Relaxed structures: NbCoP

Films of NbCoP with (10-10) faces were cut to different thicknesses. Each has the bulk's composition, and bare surfaces. Indices refer to the conventional cell of the ordered crystal (P-62m). The in-plane lattice was held at the bulk's, and all atoms relaxed.

NbCoP (P-62m), relaxed in PBEsol:
{"group": "P-62m", "cell": {"a": 6.0, "c": 3.615}, "sites": [["Co", "3g", 0, 0.7434, 0.5], ["Nb", "3f", 0, 0.4084, 0], ["P", "1a", 0, 0, 0], ["P", "2d", "1/3", "2/3", 0.5]]}

The (10-10) surface of NbCoP (P-62m), 5.2 Å film, relaxed in r2SCAN:
9
Lattice="6.033 0 0 0 3.6302 0 0 0 17.244" pbc="T T F"
Nb 1.73 0 6.61
P 5.98 1.815 6.825
Co 3.759 1.815 7.408
P 3.101 0 8.622
Nb 5.594 0 8.622
Co 1.547 1.815 8.622
Co 3.759 1.815 9.836
P 5.98 1.815 10.419
Nb 1.73 0 10.634

The (10-10) surface of NbCoP (P-62m), 5.2 Å film, relaxed in PBEsol:
9
Lattice="6 0 0 0 3.6155 0 0 0 17.244" pbc="T T F"
Nb 1.719 0 6.617
P 5.949 1.808 6.833
Co 3.744 1.808 7.405
P 3.078 0 8.622
Nb 5.564 0 8.622
Co 1.534 1.808 8.622
Co 3.744 1.808 9.839
P 5.949 1.808 10.411
Nb 1.719 0 10.626

The (10-10) surface of NbCoP (P-62m), 10.4 Å film, relaxed in r2SCAN:
18
Lattice="6.033 0 0 0 3.6302 0 0 0 22.44" pbc="T T F"
Nb 1.604 0 6.618
P 5.897 1.815 6.746
Co 3.783 1.815 7.485
Nb 5.548 0 8.541
P 3.055 0 8.556
Co 1.562 1.815 8.652
Co 3.814 1.815 10.005
P 0.042 1.815 10.307
Nb 1.844 0 10.741
Nb 4.86 0 11.699
P 3.058 1.815 12.133
Co 0.798 1.815 12.435
Co 4.578 1.815 13.788
P 0.039 0 13.884
Nb 2.532 0 13.899
Co 0.766 1.815 14.955
P 2.88 1.815 15.694
Nb 4.62 0 15.822

The (10-10) surface of NbCoP (P-62m), 10.4 Å film, relaxed in PBEsol:
18
Lattice="6 0 0 0 3.6155 0 0 0 22.44" pbc="T T F"
Nb 1.657 0 6.62
P 5.916 1.808 6.812
Co 3.75 1.808 7.476
P 3.035 0 8.602
Nb 5.501 0 8.575
Co 1.513 1.808 8.63
Co 3.785 1.808 9.993
P 0.03 1.808 10.324
Nb 1.812 0 10.744
Nb 4.812 0 11.696
P 3.03 1.808 12.116
Co 0.785 1.808 12.447
P 0.035 0 13.838
Co 4.513 1.808 13.81
Nb 2.501 0 13.865
Co 0.75 1.808 14.965
P 2.916 1.808 15.628
Nb 4.657 0 15.82

The (10-10) surface of NbCoP (P-62m), 15.6 Å film, relaxed in r2SCAN:
27
Lattice="6.033 0 0 0 3.6302 0 0 0 27.6361" pbc="T T F"
Nb 1.648 0 6.585
P 5.922 1.815 6.769
Co 3.746 1.815 7.443
Nb 5.518 0 8.541
P 3.047 0 8.565
Co 1.5 1.815 8.602
Co 3.807 1.815 9.969
P 0.023 1.815 10.312
Nb 1.815 0 10.712
Nb 4.833 0 11.685
P 3.041 1.815 12.084
Co 0.803 1.815 12.457
P 0.028 0 13.818
Nb 2.484 0 13.818
Co 4.508 1.815 13.818
Co 0.803 1.815 15.18
P 3.041 1.815 15.552
Nb 4.833 0 15.951
Nb 1.815 0 16.924
P 0.023 1.815 17.324
Co 3.807 1.815 17.667
Co 1.5 1.815 19.034
P 3.047 0 19.071
Nb 5.518 0 19.096
Co 3.746 1.815 20.193
P 5.922 1.815 20.867
Nb 1.648 0 21.051

The (10-10) surface of NbCoP (P-62m), 15.6 Å film, relaxed in PBEsol:
27
Lattice="6 0 0 0 3.6155 0 0 0 27.6361" pbc="T T F"
Nb 1.659 0 6.619
P 5.911 1.808 6.814
Co 3.736 1.808 7.466
P 3.029 0 8.608
Nb 5.49 0 8.572
Co 1.496 1.808 8.625
Co 3.777 1.808 9.98
P 0.018 1.808 10.332
Nb 1.795 0 10.738
Nb 4.797 0 11.692
P 3.018 1.808 12.094
Co 0.786 1.808 12.473
P 0.02 0 13.818
Nb 2.468 0 13.818
Co 4.486 1.808 13.818
Co 0.786 1.808 15.163
P 3.018 1.808 15.542
Nb 4.797 0 15.944
Nb 1.795 0 16.898
P 0.018 1.808 17.304
Co 3.777 1.808 17.656
P 3.029 0 19.028
Co 1.496 1.808 19.011
Nb 5.49 0 19.064
Co 3.736 1.808 20.17
P 5.911 1.808 20.822
Nb 1.659 0 21.017

The (10-10) surface of NbCoP (P-62m), 20.8 Å film, relaxed in r2SCAN:
36
Lattice="6.033 0 0 0 3.6302 0 0 0 32.8322" pbc="T T F"
Nb 1.643 0 6.57
P 5.918 1.815 6.754
Co 3.742 1.815 7.429
Nb 5.513 0 8.526
P 3.041 0 8.55
Co 1.496 1.815 8.588
Co 3.8 1.815 9.953
P 0.016 1.815 10.297
Nb 1.809 0 10.698
Nb 4.828 0 11.669
P 3.035 1.815 12.07
Co 0.797 1.815 12.443
P 0.019 0 13.804
Nb 2.475 0 13.803
Co 4.496 1.815 13.8
Co 0.798 1.815 15.155
P 3.034 1.815 15.546
Nb 4.821 0 15.93
Nb 1.805 0 16.902
P 0.017 1.815 17.286
Co 3.814 1.815 17.677
P 3.035 0 19.028
Nb 5.492 0 19.029
Co 1.48 1.815 19.032
Co 3.813 1.815 20.389
P 0.018 1.815 20.763
Nb 1.811 0 21.163
Nb 4.826 0 22.135
P 3.033 1.815 22.535
Co 0.783 1.815 22.879
Co 4.513 1.815 24.244
P 0.024 0 24.282
Nb 2.496 0 24.306
Co 0.726 1.815 25.403
P 2.901 1.815 26.078
Nb 4.66 0 26.262

The (10-10) surface of NbCoP (P-62m), 20.8 Å film, relaxed in PBEsol:
36
Lattice="6 0 0 0 3.6155 0 0 0 32.8322" pbc="T T F"
Nb 1.656 0 6.618
P 5.908 1.808 6.814
Co 3.734 1.808 7.467
P 3.024 0 8.608
Nb 5.486 0 8.572
Co 1.492 1.808 8.626
Co 3.772 1.808 9.979
P 0.013 1.808 10.332
Nb 1.791 0 10.738
Nb 4.793 0 11.69
P 3.013 1.808 12.094
Co 0.783 1.808 12.474
P 0.013 0 13.818
Nb 2.463 0 13.818
Co 4.477 1.808 13.815
Co 0.782 1.808 15.152
P 3.012 1.808 15.551
Nb 4.786 0 15.939
Nb 1.786 0 16.893
P 0.012 1.808 17.281
Co 3.782 1.808 17.68
P 3.013 0 19.014
Nb 5.463 0 19.014
Co 1.477 1.808 19.017
Co 3.782 1.808 20.358
P 0.013 1.808 20.738
Nb 1.794 0 21.142
Nb 4.791 0 22.094
P 3.013 1.808 22.5
Co 0.772 1.808 22.853
P 0.024 0 24.224
Co 4.492 1.808 24.206
Nb 2.486 0 24.26
Co 0.734 1.808 25.365
P 2.908 1.808 26.018
Nb 4.656 0 26.214
